Computed properties of Sn2BrI3 (P3m1)

Sn2BrI3 was modelled from Pb2BrI3 (P3m1; itself made from PbI2 by substitution) by replacing Pb by Sn.

How was it computed?
We optimised the atoms and lattice with plane-wave PBE+D3(BJ) in VASP, keeping the symmetry. We then ran G0W0@PBE (ABINIT) on the result. For comparison we relaxed it with the machine-learned potential SevenNet-l3i5+D3(BJ).

Computing times, on virtual CPUs of a shared server
Method | k-points | One run
PBE+D3(BJ) (VASP) | 7×7×2 | not given
r2SCAN+D3(BJ) (GPAW) | 7×7×2 | 2.7 min on 4 CPUs
HSE06@PBE (GPAW) | 4×4×1 | 50 s on 2 CPUs
G0W0@PBE (ABINIT) | 3×3×1 | not given
SevenNet-l3i5+D3(BJ) | n/a | under 1 s on 1 CPU
One run is the wall time to compute the 6-atom cell from scratch, at fixed geometry with those k-points, plus any analysis of its bands, orbitals and charges, which differs between methods.

The G0W0@PBE gap is rough, as its k-mesh is coarse. Spin-orbit coupling is left out of the properties listed below, though the crystal holds I. The formation energy's elemental references include the Br2 molecule and the I2 molecule.

Where are the atoms?
The crystal is trigonal (P3m1). Its primitive cell in POSCAR format:
Sn2BrI3
1.0
2.2149 -3.8364 0
-4.4298 0 0
0 0 -13.6606
Br I Sn
1 3 2
Direct
0.3333 0.6667 0.6293
0.6667 0.3333 0.1336
0 0 0.8566
0 0 0.3733
0.6667 0.3333 0.5126
0.3333 0.6667 0.9946

What does the calculation predict?
Property | Method and value
Band gap (eV) | PBE+D3(BJ) gives 1.69, G0W0@PBE gives 2.49
Formation energy (eV/atom) | PBE+D3(BJ) gives −0.864, SevenNet-l3i5+D3(BJ) gives −0.856
Volume per atom (Å³) | PBE+D3(BJ) gives 38.69, SevenNet-l3i5+D3(BJ) gives 38.64
Bulk modulus (GPa) | PBE+D3(BJ) gives 14, SevenNet-l3i5+D3(BJ) gives 13

In PBE+D3(BJ) the gap is direct; the valence edge is mainly I p and Sn s; the conduction edge is mainly Sn p. Local-orbital BLYP+D3 in the program SIESTA disagrees on the volume per atom, giving 41.64 Å³.

What is known of its stability?
At 0 K, PBE+D3(BJ) finds a vibration that is very soft or unstable, though local-orbital BLYP+D3 in the program SIESTA finds no imaginary vibration at the zone centre.